Relaxed structures: Y2Pd6B

In Y2Pd6B, one Pd atom in 24 was replaced by Co or Zn. All runs used one cell of 36 atoms, in which the atoms and the lattice relaxed.

Y2Pd6B (Fm-3m), relaxed in r2SCAN:
{"group": "Fm-3m", "cell": {"a": 8.353}, "sites": [["B", "4a", 0, 0, 0], ["Pd", "24e", 0, 0, 0.2561], ["Y", "8c", 0.25, 0.25, 0.25]]}

Y2Pd6B (Fm-3m), relaxed in PBEsol:
{"group": "Fm-3m", "cell": {"a": 8.283}, "sites": [["B", "4a", 0, 0, 0], ["Pd", "24e", 0, 0, 0.2566], ["Y", "8c", 0.25, 0.25, 0.25]]}

Co substituting for Pd in Y2Pd6B (Fm-3m), 1 in 24, relaxed in r2SCAN:
{"group": "P4mm", "cell": {"a": 8.326, "c": 8.318}, "sites": [["B", "1a", 0, 0, 0.9989], ["B", "1b", 0.5, 0.5, 0.0308], ["B", "2c", 0, 0.5, 0.4993], ["Co", "1b", 0.5, 0.5, 0.2609], ["Pd", "1a", 0, 0, 0.2547], ["Pd", "1a", 0, 0, 0.7415], ["Pd", "1b", 0.5, 0.5, 0.7552], ["Pd", "2c", 0, 0.5, 0.2433], ["Pd", "2c", 0, 0.5, 0.7549], ["Pd", "4e", 0, 0.2438, 0.4977], ["Pd", "4e", 0, 0.2559, 0.9996], ["Pd", "4f", 0.2437, 0.5, 0.9986], ["Pd", "4f", 0.2592, 0.5, 0.4981], ["Y", "4d", 0.25, 0.25, 0.7484], ["Y", "4d", 0.255, 0.255, 0.2483]]}

Co substituting for Pd in Y2Pd6B (Fm-3m), 1 in 24, relaxed in PBEsol:
{"group": "P4mm", "cell": {"a": 8.256, "c": 8.252}, "sites": [["B", "1a", 0, 0, 0.9989], ["B", "1b", 0.5, 0.5, 0.0262], ["B", "2c", 0, 0.5, 0.4995], ["Co", "1b", 0.5, 0.5, 0.2597], ["Pd", "1a", 0, 0, 0.2552], ["Pd", "1a", 0, 0, 0.7413], ["Pd", "1b", 0.5, 0.5, 0.7537], ["Pd", "2c", 0, 0.5, 0.243], ["Pd", "2c", 0, 0.5, 0.7556], ["Pd", "4e", 0, 0.2434, 0.4978], ["Pd", "4e", 0, 0.2564, 0.9999], ["Pd", "4f", 0.2433, 0.5, 0.9989], ["Pd", "4f", 0.2595, 0.5, 0.4983], ["Y", "4d", 0.2499, 0.2499, 0.7486], ["Y", "4d", 0.255, 0.255, 0.2486]]}

Zn substituting for Pd in Y2Pd6B (Fm-3m), 1 in 24, relaxed in r2SCAN:
{"group": "P4mm", "cell": {"a": 8.357, "c": 8.368}, "sites": [["B", "1a", 0, 0, 0.9975], ["B", "1b", 0.5, 0.5, 0.04], ["B", "2c", 0, 0.5, 0.4982], ["Pd", "1a", 0, 0, 0.2535], ["Pd", "1a", 0, 0, 0.7418], ["Pd", "1b", 0.5, 0.5, 0.7528], ["Pd", "2c", 0, 0.5, 0.242], ["Pd", "2c", 0, 0.5, 0.7539], ["Pd", "4e", 0, 0.2436, 0.4978], ["Pd", "4e", 0, 0.2567, 0.9963], ["Pd", "4f", 0.246, 0.5, 0.9958], ["Pd", "4f", 0.2545, 0.5, 0.4984], ["Y", "4d", 0.248, 0.248, 0.2435], ["Y", "4d", 0.2504, 0.2504, 0.7487], ["Zn", "1b", 0.5, 0.5, 0.3043]]}

Zn substituting for Pd in Y2Pd6B (Fm-3m), 1 in 24, relaxed in PBEsol:
{"group": "P4mm", "cell": {"a": 8.287, "c": 8.295}, "sites": [["B", "1a", 0, 0, 0.9978], ["B", "1b", 0.5, 0.5, 0.0321], ["B", "2c", 0, 0.5, 0.4989], ["Pd", "1a", 0, 0, 0.2546], ["Pd", "1a", 0, 0, 0.7418], ["Pd", "1b", 0.5, 0.5, 0.7524], ["Pd", "2c", 0, 0.5, 0.2421], ["Pd", "2c", 0, 0.5, 0.7548], ["Pd", "4e", 0, 0.2432, 0.4983], ["Pd", "4e", 0, 0.2571, 0.9968], ["Pd", "4f", 0.2448, 0.5, 0.9967], ["Pd", "4f", 0.2555, 0.5, 0.4981], ["Y", "4d", 0.2477, 0.2477, 0.2444], ["Y", "4d", 0.2506, 0.2506, 0.7489], ["Zn", "1b", 0.5, 0.5, 0.2972]]}
